Crystal record: Ag2CuIn9 (C2/m)

The starting structure is that of AgIn3 (I4/mmm), with 1/3 of the Ag replaced by Cu in one ordered arrangement.

Method
The geometry is from PBEsol (our DFT code, 420 eV cutoff) under symmetry constraints. Single-point runs followed with the hybrid HISS+SOC (our DFT code). Values from the machine-learned potential PET-OMat-S follow a separate relaxation.

Computing times, on virtual CPUs of a shared AMD EPYC server
Method | k-points | One run
PBEsol (our DFT code) | 5×5×6 | 96 s on 1 CPU
MS-B86bl (VASP) | 5×5×6 | not given
r2SCAN (VASP) | 5×5×6 | not given
HISS+SOC (our DFT code) | 5×5×6 | 8.2 min on 16 CPUs
PET-OMat-S | n/a | under 1 s on 1 CPU
One run is the wall time to compute the 12-atom cell from scratch, at fixed geometry with those k-points, plus any analysis of its bands, orbitals and charges, which differs between methods.

A machine-learned potential finds that this structure, once disturbed, distorts and gains at least 38 meV per atom. HISS+SOC tends to make a metal's bands too wide and its moments too large, so a GGA is often nearer to measurement. HISS is a doubly range-separated hybrid on PBE, with exact exchange only at middle range. The density of states is a broadened average over interpolated bands, and can be 20% or more from the value at the Fermi level itself.

Structure
data_Ag2CuIn9
_symmetry_space_group_name_H-M 'C2/m'
_symmetry_Int_Tables_number 12
_cell_length_a 16.97
_cell_length_b 6.548
_cell_length_c 4.907
_cell_angle_alpha 90
_cell_angle_beta 92.12
_cell_angle_gamma 90
loop_
_atom_site_label
_atom_site_fract_x
_atom_site_fract_y
_atom_site_fract_z
Cu1 0 0.5 0
Ag1 0.1653 0 0.2336
In1 0.3196 0.2615 0.2634
In2 0.6439 0 0.2255
In3 0 0.266 0.5
In4 0 0 0

Properties
Property | PBEsol | HISS+SOC | PET-OMat-S
Formation energy (eV/atom) | 0.084 | n/a | 0.064
Volume per atom (Å³) | 22.70 | n/a | 24.29
Density of states within 0.4 eV of E_F (states/eV per atom) | 0.38 | 0.30 | n/a
Highest phonon at Γ (cm⁻¹) | 174 | n/a | 155

It has no band gap in PBEsol, and the states at the Fermi level are mainly In p and In s. It has none in HISS+SOC either. r2SCAN in our DFT code has no result, as its relaxation didn't settle in 14 steps. The hybrid HSE06 in our DFT code has no result, as its relaxation didn't settle in 14 steps.

Stability
At 0 K, PBEsol finds a vibration that is very soft or unstable. In PBEsol it is unstable against its elements.